Monoclinic CaMg2Fe2Ga from first principles

The starting structure is that of CaNi2Ga3 (Cmcm), with Ni replaced by Fe, and the Ga on one of its sites replaced by Mg.

VASP relaxed the atoms and the lattice in PBE, with PBE PAW potentials (Mg, Ca_pv, Fe_pv, Ga_d), a 520 eV cutoff, Gaussian smearing of 0.1 eV and 5×4×2 k-points along the computed cell's own vectors. The spins are collinear and spin–orbit coupling is left out, so no moment has an orbital part. An atom's moment is the part within a sphere round it, so the atoms' moments needn't add up to the cell's. In a test, such moments on V to Ni lay typically 0.2 to 0.4 μB from measured ordered moments. In a test, a search of spin orders like the one below ended with antiparallel spins for three in four known antiferromagnets, and with parallel ones for seven in eight ferromagnets.

Computing times, on virtual CPUs of a shared server
Method | k-points | Work | Runs | Total CPU time
PBE (VASP) | 5×4×2 | 1 cell of 24 atoms, relaxed | 9 | 7.4 h
A total includes any relaxation, mostly from another method's geometry, and further runs for band edges, spin states, other properties or references, whose cells and meshes can differ.

The PBE formation energy is against the pure elements, each relaxed by the same method, and has no fitted corrections. In a test on known compounds, such values lay typically 0.05 eV per atom from measured enthalpies, and over 0.18 in one case of ten.

The crystal is monoclinic (P21/m). Its 24-atom cell in JSON:
{"lattice_angstrom": [[0.0, 0.0, 5.2793], [4.8039, -4.494, 0.0], [9.7546, 9.1447, 0.0]], "species": ["Mg", "Mg", "Mg", "Mg", "Mg", "Mg", "Mg", "Mg", "Ca", "Ca", "Ca", "Ca", "Fe", "Fe", "Fe", "Fe", "Fe", "Fe", "Fe", "Fe", "Ga", "Ga", "Ga", "Ga"], "fractional": [[0.25, 0.4407, 0.4601], [0.25, 0.0811, 0.2805], [0.75, 0.5593, 0.0399], [0.75, 0.9189, 0.2195], [0.25, 0.4407, 0.9601], [0.25, 0.0811, 0.7805], [0.75, 0.5593, 0.5399], [0.75, 0.9189, 0.7195], [0.75, 0.3737, 0.3129], [0.25, 0.6263, 0.1871], [0.75, 0.3737, 0.8129], [0.25, 0.6263, 0.6871], [0.5041, 0.779, 0.3878], [0.9959, 0.779, 0.3878], [0.0041, 0.221, 0.1122], [0.4959, 0.221, 0.1122], [0.5041, 0.779, 0.8878], [0.9959, 0.779, 0.8878], [0.0041, 0.221, 0.6122], [0.4959, 0.221, 0.6122], [0.25, 0.9878, 0.5045], [0.75, 0.0122, 0.9955], [0.25, 0.9878, 0.0045], [0.75, 0.0122, 0.4955]]}

Spin moments in μB, in the same order of atoms:
PBE: −0.03 0.00 0.03 0.00 0.03 0.00 −0.03 0.00 −0.01 0.01 0.01 −0.01 2.21 2.21 −2.21 −2.21 −2.21 −2.21 2.21 2.21 −0.09 0.09 0.09 −0.09

Property | Method and value
Net spin moment of the 24-atom cell | PBE gives 0.00 μB
Formation energy | PBE gives 0.079 eV/atom
Volume | PBE gives 19.31 Å³ per atom

In PBE the state given has antiparallel spins that cancel, and no gap or one of under 0.1 eV. Its spins started with sizes of 3 μB on Fe. The cell was doubled to hold this order. The crystal was first relaxed from a start with parallel spins, and two other patterns of signs were then tried at that geometry. The lower lay 17 meV per atom of Fe below the first state, so it was relaxed in its turn and is the one given. The first had parallel spins, with a net moment of 14.89 μB for this cell. An order that wasn't tried may lie lower. The relaxation kept the symmetry of the atoms and their starting spins. Any distortions of under 0.02 Å were then averaged out. The crystal started in the space group Cmcm and ended in P21/m. That change may belong to this one state at 0 K, and need not be seen in a sample.

As the formation energy is positive, the crystal is unstable against its elements in this method.